Relaxed structures: CuZnO2

The amount of Bi in CuZnO2 was varied, by putting it in place of one Cu atom in cells of 36 and 16 atoms. In each cell the atoms and the lattice relaxed.

Bi substituting for Cu in CuZnO2 (P3m1), 11.1% Bi, relaxed in r2SCAN (VASP):
{"group": "R3m", "cell": {"a": 9.708, "c": 15.932}, "sites": [["Bi", "3a", 0, 0, 0.8872], ["Cu", "3a", 0, 0, 0.2255], ["Cu", "3a", 0, 0, 0.5569], ["Cu", "18c", 0.0102, 0.3337, 0.2245], ["O", "3a", 0, 0, 0.0903], ["O", "3a", 0, 0, 0.4275], ["O", "3a", 0, 0, 0.7455], ["O", "9b", 0.0854, 0.5427, 0.6018], ["O", "9b", 0.1083, 0.2166, 0.2629], ["O", "9b", 0.11, 0.555, 0.2568], ["O", "18c", 0.0045, 0.3369, 0.4285], ["Zn", "9b", 0.102, 0.551, 0.3814], ["Zn", "9b", 0.1049, 0.5524, 0.7291], ["Zn", "9b", 0.1106, 0.2212, 0.3904]]}

Bi substituting for Cu in CuZnO2 (P3m1), 11.1% Bi, relaxed in PBEsol (VASP):
{"group": "R3m", "cell": {"a": 9.67, "c": 15.924}, "sites": [["Bi", "3a", 0, 0, 0.8881], ["Cu", "3a", 0, 0, 0.2247], ["Cu", "3a", 0, 0, 0.5561], ["Cu", "18c", 0.0102, 0.3349, 0.2236], ["O", "3a", 0, 0, 0.0918], ["O", "3a", 0, 0, 0.4281], ["O", "3a", 0, 0, 0.7472], ["O", "9b", 0.0838, 0.5419, 0.602], ["O", "9b", 0.1087, 0.2173, 0.2624], ["O", "9b", 0.111, 0.5555, 0.2576], ["O", "18c", 0.0046, 0.3365, 0.4292], ["Zn", "9b", 0.1022, 0.5511, 0.3821], ["Zn", "9b", 0.1049, 0.5524, 0.7286], ["Zn", "9b", 0.1105, 0.221, 0.3889]]}

Bi substituting for Cu in CuZnO2 (P3m1), 25% Bi, relaxed in r2SCAN (VASP):
16
Lattice="-1.4852 -2.8611 -5.4964 1.7352 2.7168 -5.4964 6.492 -0.0296 -0.1504" pbc="T T T"
O 4.95 0.768 -9.048
O 1.738 0.856 -8.593
Zn 6.554 -0.136 -8.37
Zn 3.43 -0.121 -8.118
O 6.589 -0.137 -6.357
O 3.375 -0.089 -6.126
Cu 3.381 -1.969 -5.605
Cu 5.006 0.845 -5.605
Cu 1.745 0.852 -5.567
Bi 0.382 -2.08 -5.381
O 4.905 0.979 -3.551
O 1.632 0.917 -3.439
Zn 3.306 -0.05 -3.038
Zn 6.49 0.042 -2.874
O 3.545 -0.188 -1.083
O 6.508 0.013 -0.861

Bi substituting for Cu in CuZnO2 (P3m1), 25% Bi, relaxed in PBEsol (VASP):
16
Lattice="-1.4957 -2.8426 -5.4821 1.7139 2.7166 -5.4821 6.4733 -0.0312 -0.1316" pbc="T T T"
O 4.92 0.777 -9.022
O 1.723 0.858 -8.582
Zn 6.517 -0.121 -8.319
Zn 3.405 -0.113 -8.088
O 6.552 -0.097 -6.317
O 3.358 -0.086 -6.101
Cu 3.336 -1.96 -5.567
Cu 4.97 0.871 -5.567
Cu 1.738 0.849 -5.534
Bi 0.355 -2.058 -5.372
O 4.888 0.973 -3.539
O 1.616 0.92 -3.438
Zn 3.283 -0.043 -3.027
Zn 6.464 0.039 -2.837
O 3.533 -0.187 -1.078
O 6.461 -0.004 -0.835
